Relaxed structures: Fe4AlSi3

Biaxial strain was applied to Fe4AlSi3 in the (100) plane. Positive strain is tensile. Indices refer to the conventional cell of the ordered crystal (P4/mmm). The atoms and the rest of the lattice relaxed, so that the only stress is the imposed one.

Fe4AlSi3 (P4/mmm), relaxed in r2SCAN (VASP):
{"group": "P4/mmm", "cell": {"a": 3.885, "c": 5.505}, "sites": [["Al", "1a", 0, 0, 0], ["Fe", "4i", 0, 0.5, 0.2574], ["Si", "1b", 0, 0, 0.5], ["Si", "1c", 0.5, 0.5, 0], ["Si", "1d", 0.5, 0.5, 0.5]]}

Fe4AlSi3 (P4/mmm), relaxed in PBEsol (VASP):
{"group": "P4/mmm", "cell": {"a": 3.889, "c": 5.509}, "sites": [["Al", "1a", 0, 0, 0], ["Fe", "4i", 0, 0.5, 0.2576], ["Si", "1b", 0, 0, 0.5], ["Si", "1c", 0.5, 0.5, 0], ["Si", "1d", 0.5, 0.5, 0.5]]}

Fe4AlSi3 (P4/mmm), relaxed in MS-PBEl (VASP):
{"group": "P4/mmm", "cell": {"a": 3.894, "c": 5.519}, "sites": [["Al", "1a", 0, 0, 0], ["Fe", "4i", 0, 0.5, 0.2574], ["Si", "1b", 0, 0, 0.5], ["Si", "1c", 0.5, 0.5, 0], ["Si", "1d", 0.5, 0.5, 0.5]]}

Fe4AlSi3 (P4/mmm), relaxed in LAK (VASP):
{"group": "P4/mmm", "cell": {"a": 3.91, "c": 5.541}, "sites": [["Al", "1a", 0, 0, 0], ["Fe", "4i", 0, 0.5, 0.2565], ["Si", "1b", 0, 0, 0.5], ["Si", "1c", 0.5, 0.5, 0], ["Si", "1d", 0.5, 0.5, 0.5]]}

Fe4AlSi3 (P4/mmm), -0.8% biaxial strain in the (100) plane, relaxed in r2SCAN (VASP):
{"group": "Pmmm", "cell": {"a": 3.854, "b": 3.904, "c": 5.461}, "sites": [["Al", "1a", 0, 0, 0], ["Fe", "2r", 0, 0.5, 0.2568], ["Fe", "2s", 0.5, 0, 0.2573], ["Si", "1c", 0, 0, 0.5], ["Si", "1f", 0.5, 0.5, 0], ["Si", "1h", 0.5, 0.5, 0.5]]}

Fe4AlSi3 (P4/mmm), -0.8% biaxial strain in the (100) plane, relaxed in PBEsol (VASP):
{"group": "Pmmm", "cell": {"a": 3.858, "b": 3.909, "c": 5.465}, "sites": [["Al", "1a", 0, 0, 0], ["Fe", "2r", 0, 0.5, 0.2569], ["Fe", "2s", 0.5, 0, 0.2575], ["Si", "1c", 0, 0, 0.5], ["Si", "1f", 0.5, 0.5, 0], ["Si", "1h", 0.5, 0.5, 0.5]]}

Fe4AlSi3 (P4/mmm), -1.6% biaxial strain in the (100) plane, relaxed in r2SCAN (VASP):
{"group": "Pmmm", "cell": {"a": 3.823, "b": 3.924, "c": 5.417}, "sites": [["Al", "1a", 0, 0, 0], ["Fe", "2r", 0, 0.5, 0.2562], ["Fe", "2s", 0.5, 0, 0.2572], ["Si", "1c", 0, 0, 0.5], ["Si", "1f", 0.5, 0.5, 0], ["Si", "1h", 0.5, 0.5, 0.5]]}

Fe4AlSi3 (P4/mmm), -1.6% biaxial strain in the (100) plane, relaxed in PBEsol (VASP):
{"group": "Pmmm", "cell": {"a": 3.827, "b": 3.929, "c": 5.421}, "sites": [["Al", "1a", 0, 0, 0], ["Fe", "2r", 0, 0.5, 0.2563], ["Fe", "2s", 0.5, 0, 0.2574], ["Si", "1c", 0, 0, 0.5], ["Si", "1f", 0.5, 0.5, 0], ["Si", "1h", 0.5, 0.5, 0.5]]}

Fe4AlSi3 (P4/mmm), -2.4% biaxial strain in the (100) plane, relaxed in r2SCAN (VASP):
{"group": "Pmmm", "cell": {"a": 3.792, "b": 3.943, "c": 5.373}, "sites": [["Al", "1a", 0, 0, 0], ["Fe", "2r", 0, 0.5, 0.2557], ["Fe", "2s", 0.5, 0, 0.2571], ["Si", "1c", 0, 0, 0.5], ["Si", "1f", 0.5, 0.5, 0], ["Si", "1h", 0.5, 0.5, 0.5]]}

Fe4AlSi3 (P4/mmm), -2.4% biaxial strain in the (100) plane, relaxed in PBEsol (VASP):
{"group": "Pmmm", "cell": {"a": 3.796, "b": 3.949, "c": 5.377}, "sites": [["Al", "1a", 0, 0, 0], ["Fe", "2r", 0, 0.5, 0.2558], ["Fe", "2s", 0.5, 0, 0.2573], ["Si", "1c", 0, 0, 0.5], ["Si", "1f", 0.5, 0.5, 0], ["Si", "1h", 0.5, 0.5, 0.5]]}

Fe4AlSi3 (P4/mmm), -2.4% biaxial strain in the (100) plane, relaxed in MS-PBEl (VASP):
{"group": "Pmmm", "cell": {"a": 3.801, "b": 3.956, "c": 5.387}, "sites": [["Al", "1a", 0, 0, 0], ["Fe", "2r", 0, 0.5, 0.2555], ["Fe", "2s", 0.5, 0, 0.257], ["Si", "1c", 0, 0, 0.5], ["Si", "1f", 0.5, 0.5, 0], ["Si", "1h", 0.5, 0.5, 0.5]]}

Fe4AlSi3 (P4/mmm), -2.4% biaxial strain in the (100) plane, relaxed in LAK (VASP):
{"group": "Pmmm", "cell": {"a": 3.816, "b": 3.977, "c": 5.408}, "sites": [["Al", "1a", 0, 0, 0], ["Fe", "2r", 0, 0.5, 0.2552], ["Fe", "2s", 0.5, 0, 0.2565], ["Si", "1c", 0, 0, 0.5], ["Si", "1f", 0.5, 0.5, 0], ["Si", "1h", 0.5, 0.5, 0.5]]}

Fe4AlSi3 (P4/mmm), -2.4% biaxial strain in the (100) plane, other dimensions held, relaxed in r2SCAN (VASP):
{"group": "Pmmm", "cell": {"a": 3.792, "b": 3.885, "c": 5.373}, "sites": [["Al", "1a", 0, 0, 0], ["Fe", "2r", 0, 0.5, 0.2559], ["Fe", "2s", 0.5, 0, 0.2567], ["Si", "1c", 0, 0, 0.5], ["Si", "1f", 0.5, 0.5, 0], ["Si", "1h", 0.5, 0.5, 0.5]]}

Fe4AlSi3 (P4/mmm), -2.4% biaxial strain in the (100) plane, other dimensions held, relaxed in PBEsol (VASP):
{"group": "Pmmm", "cell": {"a": 3.796, "b": 3.889, "c": 5.377}, "sites": [["Al", "1a", 0, 0, 0], ["Fe", "2r", 0, 0.5, 0.256], ["Fe", "2s", 0.5, 0, 0.2569], ["Si", "1c", 0, 0, 0.5], ["Si", "1f", 0.5, 0.5, 0], ["Si", "1h", 0.5, 0.5, 0.5]]}
